Relaxed structures: ZnHg2SSe2

Superlattices of ZnHg2SSe2 and ZnHg2TeSe2 were built with (001) interfaces. Each has n planes of S and then n of Te, and n was varied. Indices refer to the conventional cell of the ordered crystal (Cmc21). Each stands free: its atoms and lattice relaxed, so the two kinds of layer share one in-plane lattice. The two pure crystals are given unstrained, in the same structure.

ZnHg2SSe2 (Cmc21), relaxed in SG4 (VASP):
{"group": "Cmc2_1", "cell": {"a": 12.491, "b": 7.193, "c": 6.758}, "sites": [["Hg", "8b", 0.1589, 0.3231, 0.5218], ["S", "4a", 0, 0.1408, 0.6591], ["Se", "8b", 0.1548, 0.3218, 0.1281], ["Zn", "4a", 0, 0.1477, 0.0045]]}

Zn2Hg4TeSSe4 (Cm), 1 + 1 superlattice, relaxed in PBEsol (VASP):
{"group": "Cm", "cell": {"a": 7.333, "b": 12.665, "c": 6.944, "beta": 90.38}, "sites": [["Hg", "4b", 0.1631, 0.3324, 0.5129], ["Hg", "4b", 0.3251, 0.1588, 0.0126], ["S", "2a", 0.1501, 0, 0.1577], ["Se", "4b", 0.1741, 0.3408, 0.1299], ["Se", "4b", 0.3213, 0.1552, 0.6289], ["Te", "2a", 0.359, 0.5, 0.6643], ["Zn", "2a", 0.1746, 0, 0.4914], ["Zn", "2a", 0.349, 0.5, 0.0448]]}

Zn2Hg4TeSSe4 (Cm), 1 + 1 superlattice, relaxed in SG4 (VASP):
{"group": "Cm", "cell": {"a": 7.332, "b": 12.662, "c": 6.935, "beta": 90.38}, "sites": [["Hg", "4b", 0.1752, 0.3412, 0.9874], ["Hg", "4b", 0.3367, 0.1675, 0.4869], ["S", "2a", 0.3498, 0.5, 0.8427], ["Se", "4b", 0.1786, 0.3447, 0.3713], ["Se", "4b", 0.3262, 0.1593, 0.8703], ["Te", "2a", 0.1405, 0, 0.3354], ["Zn", "2a", 0.1513, 0, 0.9542], ["Zn", "2a", 0.3251, 0.5, 0.509]]}

Zn2Hg4TeSSe4 (Cm), 2 + 2 superlattice, relaxed in r2SCAN (VASP):
{"group": "Cm", "cell": {"a": 7.392, "b": 12.754, "c": 13.985, "beta": 90.16}, "sites": [["Hg", "4b", 0.1689, 0.3346, 0.499], ["Hg", "4b", 0.172, 0.3402, 0.9899], ["Hg", "4b", 0.3223, 0.1591, 0.2372], ["Hg", "4b", 0.3359, 0.1656, 0.7498], ["S", "2a", 0.1411, 0, 0.1649], ["S", "2a", 0.3538, 0.5, 0.924], ["Se", "4b", 0.1726, 0.3428, 0.1812], ["Se", "4b", 0.1783, 0.3433, 0.691], ["Se", "4b", 0.3199, 0.1558, 0.9406], ["Se", "4b", 0.3296, 0.1597, 0.4304], ["Te", "2a", 0.1447, 0, 0.6709], ["Te", "2a", 0.3572, 0.5, 0.4145], ["Zn", "2a", 0.1464, 0, 0.9949], ["Zn", "2a", 0.1848, 0, 0.4838], ["Zn", "2a", 0.3268, 0.5, 0.7561], ["Zn", "2a", 0.3461, 0.5, 0.2259]]}

Zn2Hg4TeSSe4 (Cm), 2 + 2 superlattice, relaxed in PBEsol (VASP):
{"group": "Cm", "cell": {"a": 7.335, "b": 12.674, "c": 13.885, "beta": 90.17}, "sites": [["Hg", "4b", 0.1636, 0.3337, 0.2497], ["Hg", "4b", 0.1774, 0.3409, 0.7632], ["Hg", "4b", 0.3273, 0.1594, 0.0098], ["Hg", "4b", 0.332, 0.1663, 0.5016], ["S", "2a", 0.1473, 0, 0.0759], ["S", "2a", 0.3569, 0.5, 0.8348], ["Se", "4b", 0.1712, 0.3402, 0.5701], ["Se", "4b", 0.1796, 0.3438, 0.0593], ["Se", "4b", 0.3221, 0.1572, 0.3098], ["Se", "4b", 0.3272, 0.1575, 0.8186], ["Te", "2a", 0.144, 0, 0.5849], ["Te", "2a", 0.3548, 0.5, 0.3284], ["Zn", "2a", 0.1527, 0, 0.7737], ["Zn", "2a", 0.1739, 0, 0.2444], ["Zn", "2a", 0.3159, 0.5, 0.5153], ["Zn", "2a", 0.3536, 0.5, 0.0051]]}

Zn2Hg4TeSSe4 (Cm), 2 + 2 superlattice, relaxed in SG4 (VASP):
{"group": "Cm", "cell": {"a": 7.333, "b": 12.668, "c": 13.867, "beta": 90.19}, "sites": [["Hg", "4b", 0.1639, 0.3341, 0.2497], ["Hg", "4b", 0.1777, 0.3411, 0.7634], ["Hg", "4b", 0.3272, 0.1593, 0.01], ["Hg", "4b", 0.3318, 0.1661, 0.5013], ["S", "2a", 0.1472, 0, 0.0757], ["S", "2a", 0.3569, 0.5, 0.8346], ["Se", "4b", 0.1706, 0.3399, 0.5701], ["Se", "4b", 0.1794, 0.3437, 0.0591], ["Se", "4b", 0.3223, 0.1573, 0.3095], ["Se", "4b", 0.3275, 0.1576, 0.8186], ["Te", "2a", 0.1437, 0, 0.5849], ["Te", "2a", 0.3557, 0.5, 0.3288], ["Zn", "2a", 0.153, 0, 0.7741], ["Zn", "2a", 0.1744, 0, 0.2442], ["Zn", "2a", 0.3148, 0.5, 0.5159], ["Zn", "2a", 0.3535, 0.5, 0.0051]]}

ZnHg2TeSe2 (Cmc21), relaxed in PBEsol (VASP):
{"group": "Cmc2_1", "cell": {"a": 12.831, "b": 7.485, "c": 7.103}, "sites": [["Hg", "8b", 0.1665, 0.335, 0.4954], ["Se", "8b", 0.1606, 0.3288, 0.8704], ["Te", "4a", 0, 0.1472, 0.3374], ["Zn", "4a", 0, 0.1827, 0.9677]]}

ZnHg2TeSe2 (Cmc21), relaxed in SG4 (VASP):
{"group": "Cmc2_1", "cell": {"a": 12.825, "b": 7.487, "c": 7.093}, "sites": [["Hg", "8b", 0.1661, 0.3349, 0.4954], ["Se", "8b", 0.1609, 0.3292, 0.8706], ["Te", "4a", 0, 0.1464, 0.3373], ["Zn", "4a", 0, 0.1836, 0.9672]]}
